Relaxed structures: RhPt

Films of RhPt with (11-20) faces were cut to different thicknesses. Each has the bulk's composition, and bare surfaces. Indices refer to the conventional cell of the ordered crystal (R-3m). On the cubic axes of the simpler crystal in which Rh and Pt aren't told apart, (11-20) is of the type {110}. The in-plane lattice was held at the bulk's, and all atoms relaxed.

The (11-20) surface of RhPt (R-3m), 5.5 Å film, relaxed in PBEsol (GPAW):
8
Lattice="4.709 0.0018 0 -1.5868 4.4581 0 0 0 17.0923" pbc="T T F"
Pt -0.793 2.229 6.569
Rh 2.354 0.001 6.688
Pt 0 0 7.783
Rh 1.561 2.23 7.753
Rh 2.354 0.001 9.339
Pt -0.793 2.229 9.31
Rh 1.561 2.23 10.404
Pt 0 0 10.524

The (11-20) surface of RhPt (R-3m), 6.8 Å film, relaxed in PBEsol (GPAW):
10
Lattice="4.709 0.0018 0 -1.5868 4.4581 0 0 0 18.4563" pbc="T T F"
Pt -0.793 2.229 6.578
Rh 2.354 0.001 6.656
Pt 0 0 7.778
Rh 1.561 2.23 7.819
Rh 2.354 0.001 9.228
Pt -0.793 2.229 9.228
Rh 1.561 2.23 10.637
Pt 0 0 10.679
Rh 2.354 0.001 11.801
Pt -0.793 2.229 11.879

The (11-20) surface of RhPt (R-3m), 8.2 Å film, relaxed in PBEsol (GPAW):
12
Lattice="4.709 0.0018 0 -1.5868 4.4581 0 0 0 19.8204" pbc="T T F"
Pt -0.793 2.229 6.564
Rh 2.354 0.001 6.655
Pt 0 0 7.765
Rh 1.561 2.23 7.86
Rh 2.354 0.001 9.232
Pt -0.793 2.229 9.25
Pt 0 0 10.57
Rh 1.561 2.23 10.589
Rh 2.354 0.001 11.96
Pt -0.793 2.229 12.055
Rh 1.561 2.23 13.165
Pt 0 0 13.256

The (11-20) surface of RhPt (R-3m), 9.5 Å film, relaxed in PBEsol (GPAW):
14
Lattice="4.709 0.0018 0 -1.5868 4.4581 0 0 0 21.1845" pbc="T T F"
Rh 2.354 0.001 6.641
Pt -0.793 2.229 6.577
Pt 0 0 7.77
Rh 1.561 2.23 7.849
Pt -0.793 2.229 9.244
Rh 2.354 0.001 9.251
Pt 0 0 10.592
Rh 1.561 2.23 10.592
Rh 2.354 0.001 11.934
Pt -0.793 2.229 11.941
Rh 1.561 2.23 13.336
Pt 0 0 13.415
Rh 2.354 0.001 14.543
Pt -0.793 2.229 14.607
